Relaxed structures: Sr3Ge2As4

In Sr3Ge2As4, one As atom in 16 (site 2 of 4) was replaced by P, S or Se. All runs used one cell of 36 atoms, in which the atoms and the lattice relaxed.

P substituting for As (site 2 of 4) in Sr3Ge2As4 (P21/c), 1 in 16, relaxed in PBEsol (GPAW):
36
Lattice="2.755 0.0026 6.9005 -7.5856 -0.0001 -0.0022 -0.0003 -18.4118 -0.0067" pbc="T T T"
Sr -1.971 -8.101 0.018
Sr -1.886 -17.261 0.088
Sr -1.628 -12.609 0.077
Ge -1.532 -2.356 0.19
Ge -4.973 -13.998 0.585
As -3.197 -5.56 1.544
As 0.319 -3.41 1.51
P -6.84 -17.295 1.662
As 0.644 -8.105 1.727
As -3.099 -1.238 1.681
As -3.102 -10.458 1.779
As -3.016 -14.779 1.904
As -6.526 -12.635 1.933
Ge -1.238 -4.769 2.858
Ge -4.682 -11.572 3.257
Sr -4.271 -17.307 3.404
Sr -4.303 -8.06 3.365
Sr -4.582 -3.391 3.371
Sr -0.237 -15.054 3.497
Sr -0.526 -10.355 3.528
Sr -0.576 -1.057 3.45
Ge -0.148 -6.843 3.638
Ge -3.591 -13.644 4.042
As 1.695 -5.779 4.964
As -1.813 -3.617 4.986
As -1.728 -7.955 5.117
As -1.738 -17.162 5.232
As -5.472 -10.306 5.165
As 2.022 -1.089 5.186
As -1.625 -12.871 5.346
As -5.155 -14.998 5.386
Ge 0.132 -4.422 6.305
Ge -3.322 -16.073 6.733
Sr -3.204 -5.798 6.812
Sr -2.932 -1.121 6.833
Sr -2.856 -10.318 6.874

S substituting for As (site 2 of 4) in Sr3Ge2As4 (P21/c), 1 in 16, relaxed in PBEsol (GPAW):
36
Lattice="2.7367 -0.0113 6.9101 -7.5753 0.0081 0.0137 0.0196 -18.3448 0.0224" pbc="T T T"
Sr -1.958 -8.057 0.034
Sr -1.848 -17.2 0.113
Sr -1.622 -12.568 0.108
Ge -1.524 -2.349 0.215
Ge -4.941 -13.925 0.617
As 0.332 -3.41 1.535
As -3.197 -5.546 1.591
S -6.818 -17.177 1.732
As -3.095 -1.206 1.709
As -3.088 -10.425 1.792
As 0.644 -8.068 1.751
As -3 -14.765 1.923
As -6.524 -12.617 1.965
Ge -1.239 -4.743 2.905
Ge -4.682 -11.514 3.275
Sr -4.302 -8.03 3.403
Sr -4.562 -3.379 3.396
Sr -4.267 -17.259 3.456
Sr -0.249 -15.009 3.531
Sr -0.576 -1.122 3.486
Sr -0.527 -10.314 3.551
Ge -0.143 -6.821 3.675
Ge -3.589 -13.589 4.056
As 1.702 -5.743 4.99
As -1.828 -3.593 5.047
As -1.673 -17.148 5.222
As -5.475 -10.289 5.206
As -1.735 -7.931 5.154
As 2.029 -1.097 5.22
As -5.186 -14.926 5.384
As -1.619 -12.828 5.374
Ge 0.118 -4.431 6.35
Ge -3.281 -15.989 6.631
Sr -3.208 -5.786 6.843
Sr -2.865 -10.288 6.914
Sr -2.944 -1.123 6.877

Se substituting for As (site 2 of 4) in Sr3Ge2As4 (P21/c), 1 in 16, relaxed in PBEsol (GPAW):
36
Lattice="2.7402 -0.0149 6.9348 -7.5871 0.0088 0.0146 0.0214 -18.3743 0.0312" pbc="T T T"
Sr -1.962 -8.073 0.033
Sr -1.873 -17.227 0.103
Sr -1.618 -12.581 0.114
Ge -1.522 -2.359 0.221
Ge -4.942 -13.938 0.623
As 0.328 -3.432 1.541
As -3.206 -5.559 1.59
As -3.1 -1.216 1.706
Se -6.844 -17.225 1.816
As -3.094 -10.432 1.798
As 0.638 -8.082 1.768
As -3 -14.776 1.934
As -6.527 -12.627 1.972
Ge -1.247 -4.766 2.911
Ge -4.688 -11.522 3.283
Sr -4.308 -8.043 3.417
Sr -4.572 -3.391 3.404
Sr -4.227 -17.29 3.506
Sr -0.591 -1.18 3.521
Sr -0.262 -14.972 3.599
Sr -0.531 -10.331 3.568
Ge -0.149 -6.838 3.695
Ge -3.592 -13.594 4.07
As 1.697 -5.758 5.006
As -1.843 -3.635 5.069
As -1.651 -17.179 5.226
As -5.482 -10.304 5.22
As -1.737 -7.951 5.175
As 2.03 -1.113 5.245
As -5.177 -14.939 5.405
As -1.637 -12.808 5.413
Ge 0.118 -4.444 6.375
Ge -3.257 -16.001 6.621
Sr -2.877 -10.293 6.949
Sr -3.221 -5.813 6.873
Sr -2.935 -1.154 6.882
